Relaxed structures: WMoSe2Te2

Sheets with different numbers of (001) layers were taken from layered WMoSe2Te2, stacked as in the bulk. Indices refer to the conventional cell of the ordered crystal (Pm). Each sheet stands free in vacuum, and its atoms and in-plane lattice relaxed.

WMoSe2Te2 (Pm), relaxed in PBE+D3(BJ) (GPAW):
{"group": "Pm", "cell": {"a": 5.849, "b": 3.384, "c": 6.955, "beta": 104.34}, "sites": [["Mo", "1a", 0.6682, 0, 0.9996], ["Se", "1a", 0.406, 0, 0.2409], ["Se", "1b", 0.7625, 0.5, 0.7587], ["Te", "1a", 0.2534, 0, 0.7223], ["Te", "1b", 0.9119, 0.5, 0.2791], ["W", "1b", 0.1653, 0.5, 0.0013]]}

A sheet of WMoSe2Te2 (Pm), 1 layer, relaxed in PBE+D3(BJ) (GPAW):
6
Lattice="3.3872 0 0 0 5.8442 0 0 0 16.7636" pbc="T T F"
Te 1.694 4.86 6.495
Se 0 1.951 6.765
W 1.694 0.969 8.382
Mo 0 3.9 8.387
Se 1.694 4.874 10.005
Te 0 1.952 10.272

A sheet of WMoSe2Te2 (Pm), 2 layers, relaxed in PBE+D3(BJ) (GPAW):
12
Lattice="3.3849 0 0 0 5.8459 0 0 0 23.5243" pbc="T T F"
Te 1.692 4.868 6.487
Se 0 1.953 6.766
W 1.692 0.966 8.383
Mo 0 3.911 8.376
Se 1.692 4.871 10.006
Te 0 1.967 10.26
Te 1.692 0.709 13.272
Se 0 3.668 13.523
W 1.692 2.677 15.137
Mo 0 5.607 15.159
Se 1.692 0.742 16.772
Te 0 3.654 17.033
